Relaxed structures: SnSi6

One point defect at a time was put into SnSi6: Si vacancy (site 1 of 12); Sn vacancy (site 1 of 2); Si-on-Sn antisite (site 1 of 2). The perfect cell has 42 atoms. Its lattice was held, and the atoms relaxed.

SnSi6 (Cm), relaxed in PBEsol:
{"group": "Cm", "cell": {"a": 6.833, "b": 3.945, "c": 22.791, "beta": 95.74}, "sites": [["Si", "2a", 0.0011, 0.5, 0.5033], ["Si", "2a", 0.0347, 0, 0.1042], ["Si", "2a", 0.069, 0, 0.2072], ["Si", "2a", 0.145, 0.5, 0.9348], ["Si", "2a", 0.1786, 0, 0.5355], ["Si", "2a", 0.213, 0, 0.6393], ["Si", "2a", 0.2891, 0.5, 0.3673], ["Si", "2a", 0.3225, 0, 0.9674], ["Si", "2a", 0.3572, 0, 0.0714], ["Si", "2a", 0.3905, 0.5, 0.6716], ["Si", "2a", 0.4249, 0.5, 0.7747], ["Si", "2a", 0.4666, 0, 0.3994], ["Sn", "2a", 0.1069, 0.5, 0.8207], ["Sn", "2a", 0.2509, 0.5, 0.2532]]}

A neutral Sn vacancy (site 1 of 2) in SnSi6 (Cm), 42-atom cell, spin-polarized, relaxed in PBEsol:
41
Lattice="-5.9175 -3.4165 0 -5.9175 3.4165 0 1.9725 -1.1388 -22.6767" pbc="T T T"
Si -7.889 0.023 -22.051
Si -3.965 -0.012 -22.051
Si 0.02 -0.012 -22.051
Si -3.945 -2.278 -21.269
Si -5.917 1.139 -21.269
Si -1.973 1.139 -21.33
Sn -3.946 -2.278 -18.654
Sn -5.917 1.14 -18.654
Sn -1.975 1.14 -18.697
Si -5.927 -1.143 -17.569
Si -1.974 -1.128 -17.569
Si -3.938 2.273 -17.563
Si -5.92 -1.141 -15.206
Si -1.972 -1.136 -15.206
Si -3.942 2.276 -15.199
Si -7.887 0.002 -14.434
Si -3.945 -0.004 -14.434
Si -0.001 0.001 -14.434
Si -7.885 0.004 -12.049
Si -3.946 -0.006 -12.049
Si -0.004 0.002 -12.049
Si -3.945 -2.294 -11.284
Si -5.904 1.147 -11.284
Si -1.986 1.147 -11.286
Si -3.944 -2.321 -8.895
Si -5.88 1.16 -8.895
Si -2.009 1.16 -8.895
Si -5.917 -1.139 -8.22
Si -1.972 -1.14 -8.22
Si -3.944 2.277 -7.987
Sn -5.917 -1.138 -5.589
Sn -1.973 -1.14 -5.589
Si -8.521 -0.365 -4.882
Si -3.944 0.729 -4.882
Si -5.288 3.053 -4.882
Si -7.942 -0.03 -2.542
Si 0.051 -0.029 -2.542
Si -3.945 0.06 -2.542
Si -3.945 -2.252 -1.759
Si -5.94 1.126 -1.759
Si -1.951 1.126 -1.758

A neutral Si-on-Sn antisite (site 1 of 2) in SnSi6 (Cm), 42-atom cell, relaxed in PBEsol:
42
Lattice="-5.9175 -3.4165 0 -5.9175 3.4165 0 1.9725 -1.1388 -22.6767" pbc="T T T"
Si -7.89 0.011 -21.982
Si -3.954 -0.006 -21.982
Si 0.008 -0.005 -21.982
Si -3.945 -2.278 -21.22
Si -5.917 1.14 -21.22
Si -1.974 1.139 -21.248
Sn -3.945 -2.28 -18.62
Sn -5.915 1.14 -18.62
Sn -1.975 1.14 -18.641
Si -5.921 -1.141 -17.58
Si -1.972 -1.134 -17.58
Si -3.941 2.275 -17.568
Si -5.919 -1.14 -15.233
Si -1.972 -1.137 -15.233
Si -3.943 2.276 -15.218
Si -7.885 0.004 -14.475
Si -3.945 -0.006 -14.475
Si -0.003 0.002 -14.475
Si -7.882 0.005 -12.108
Si -3.946 -0.01 -12.108
Si -0.008 0.004 -12.108
Si -3.945 -2.294 -11.353
Si -5.903 1.147 -11.353
Si -1.987 1.147 -11.355
Si -3.945 -2.299 -8.986
Si -5.899 1.15 -8.986
Si -1.991 1.15 -8.987
Si -5.918 -1.139 -8.295
Si -1.972 -1.139 -8.295
Si -3.945 2.278 -8.125
Sn -5.917 -1.139 -5.717
Sn -1.972 -1.139 -5.717
Si -3.945 2.277 -5.703
Si -8.02 -0.075 -4.785
Si 0.131 -0.075 -4.784
Si -3.945 0.15 -4.785
Si -7.912 -0.012 -2.431
Si -3.945 0.025 -2.431
Si 0.021 -0.012 -2.43
Si -3.945 -2.265 -1.674
Si -5.929 1.132 -1.674
Si -1.962 1.133 -1.674
